Relaxed structures: MgHgZn2O4

Shear strain was applied to MgHgZn2O4 between [0001] and [1-100]. The strain is the decrease of the right angle between them, in hundredths of a radian. Indices refer to the conventional cell of the ordered crystal (P3m1). Only the atoms relaxed in the strained cells.

MgHgZn2O4 (P3m1), relaxed in PBEsol+D3(BJ) (SIESTA):
{"group": "P3m1", "cell": {"a": 3.262, "c": 11.052}, "sites": [["Hg", "1a", 0, 0, 0.2642], ["Mg", "1a", 0, 0, 0.7491], ["O", "1a", 0, 0, 0.4649], ["O", "1a", 0, 0, 0.9262], ["O", "1c", "2/3", "1/3", 0.1578], ["O", "1c", "2/3", "1/3", 0.6955], ["Zn", "1c", "2/3", "1/3", 0.5192], ["Zn", "1c", "2/3", "1/3", 0.9837]]}

MgHgZn2O4 (P3m1), +2.25% shear strain between [0001] and [1-100], relaxed in PBE (VASP):
{"group": "Cm", "cell": {"a": 5.796, "b": 3.346, "c": 11.247, "beta": 91.29}, "sites": [["Hg", "2a", 0.0179, 0, 0.2634], ["Mg", "2a", 0.4975, 0.5, 0.7486], ["O", "2a", 0.0003, 0, 0.925], ["O", "2a", 0.3288, 0, 0.6971], ["O", "2a", 0.3397, 0, 0.1575], ["O", "2a", 0.4885, 0.5, 0.4662], ["Zn", "2a", 0.3246, 0, 0.52], ["Zn", "2a", 0.336, 0, 0.9828]]}

MgHgZn2O4 (P3m1), +4.5% shear strain between [0001] and [1-100], relaxed in PBE (VASP):
{"group": "Cm", "cell": {"a": 5.797, "b": 3.346, "c": 11.25, "beta": 92.58}, "sites": [["Hg", "2a", 0.0338, 0, 0.2645], ["Mg", "2a", 0.4955, 0.5, 0.7485], ["O", "2a", 0.0002, 0, 0.9251], ["O", "2a", 0.3249, 0, 0.6966], ["O", "2a", 0.3448, 0, 0.1583], ["O", "2a", 0.4785, 0.5, 0.465], ["Zn", "2a", 0.3174, 0, 0.5193], ["Zn", "2a", 0.3383, 0, 0.9834]]}

MgHgZn2O4 (P3m1), +6.75% shear strain between [0001] and [1-100], relaxed in PBE (VASP):
{"group": "Cm", "cell": {"a": 5.799, "b": 3.346, "c": 11.253, "beta": 93.87}, "sites": [["Hg", "2a", 0.041, 0, 0.2653], ["Mg", "2a", 0.4956, 0.5, 0.7485], ["O", "2a", 0.0001, 0, 0.9252], ["O", "2a", 0.3232, 0, 0.6961], ["O", "2a", 0.3456, 0, 0.159], ["O", "2a", 0.4727, 0.5, 0.4639], ["Zn", "2a", 0.3142, 0, 0.5187], ["Zn", "2a", 0.3408, 0, 0.984]]}

MgHgZn2O4 (P3m1), +6.75% shear strain between [0001] and [1-100], relaxed in LDA (GPAW):
{"group": "Cm", "cell": {"a": 5.608, "b": 3.236, "c": 10.992, "beta": 93.87}, "sites": [["Hg", "2a", 0.0539, 0, 0.2683], ["Mg", "2a", 0.4939, 0.5, 0.749], ["O", "2a", 0.3206, 0, 0.693], ["O", "2a", 0.3506, 0, 0.1587], ["O", "2a", 0.4665, 0.5, 0.4618], ["O", "2a", 0.4986, 0.5, 0.9267], ["Zn", "2a", 0.3094, 0, 0.5175], ["Zn", "2a", 0.3397, 0, 0.9857]]}

MgHgZn2O4 (P3m1), +6.75% shear strain between [0001] and [1-100], relaxed in PBEsol+D3(BJ) (SIESTA):
{"group": "Cm", "cell": {"a": 5.654, "b": 3.262, "c": 11.057, "beta": 93.87}, "sites": [["Hg", "2a", 0.0536, 0, 0.2675], ["Mg", "2a", 0.493, 0.5, 0.7488], ["O", "2a", 0.0012, 0, 0.9267], ["O", "2a", 0.3195, 0, 0.6937], ["O", "2a", 0.3567, 0, 0.1607], ["O", "2a", 0.462, 0.5, 0.4605], ["Zn", "2a", 0.3049, 0, 0.517], ["Zn", "2a", 0.3422, 0, 0.9857]]}
